Relaxed structures: Au4AgSn

In Au4AgSn, every Sn atom was replaced by Al, Pd, Sb or Bi. Each began in the structure of Au4AgSn, and the atoms and the lattice relaxed within its symmetry.

Au4AgAl (C2/m), relaxed in PBEsol (VASP):
{"group": "C2/m", "cell": {"a": 4.824, "b": 8.906, "c": 4.805, "beta": 105.85}, "sites": [["Ag", "2a", 0, 0, 0], ["Al", "2d", 0, 0.5, 0.5], ["Au", "4g", 0, 0.3403, 0], ["Au", "4h", 0, 0.1631, 0.5]]}

Au4AgPd (C2/m), relaxed in PBEsol (VASP):
{"group": "C2/m", "cell": {"a": 4.93, "b": 8.575, "c": 4.922, "beta": 108.39}, "sites": [["Ag", "2a", 0, 0, 0], ["Au", "4g", 0, 0.3355, 0], ["Au", "4h", 0, 0.1667, 0.5], ["Pd", "2d", 0, 0.5, 0.5]]}

Au4AgSb (C2/m), relaxed in PBEsol (VASP):
{"group": "C2/m", "cell": {"a": 4.986, "b": 9.22, "c": 4.917, "beta": 105.82}, "sites": [["Ag", "2a", 0, 0, 0], ["Au", "4g", 0, 0.3267, 0], ["Au", "4h", 0, 0.1644, 0.5], ["Sb", "2d", 0, 0.5, 0.5]]}

Au4AgBi (C2/m), relaxed in PBEsol (VASP):
{"group": "C2/m", "cell": {"a": 4.978, "b": 9.688, "c": 4.843, "beta": 103.58}, "sites": [["Ag", "2a", 0, 0, 0], ["Au", "4g", 0, 0.317, 0], ["Au", "4h", 0, 0.1665, 0.5], ["Bi", "2d", 0, 0.5, 0.5]]}

Au4AgAl (C2/m), held on the lattice of Au4AgSn, relaxed in r2SCAN (VASP):
{"group": "C2/m", "cell": {"a": 5.083, "b": 8.915, "c": 5.074, "beta": 105.95}, "sites": [["Ag", "2a", 0, 0, 0], ["Al", "2d", 0, 0.5, 0.5], ["Au", "4g", 0, 0.3407, 0], ["Au", "4h", 0, 0.1659, 0.5]]}

Au4AgAl (C2/m), held on the lattice of Au4AgSn, relaxed in PBEsol (VASP):
{"group": "C2/m", "cell": {"a": 5.041, "b": 8.827, "c": 5.035, "beta": 107.39}, "sites": [["Ag", "2a", 0, 0, 0], ["Al", "2d", 0, 0.5, 0.5], ["Au", "4g", 0, 0.3393, 0], ["Au", "4h", 0, 0.1655, 0.5]]}
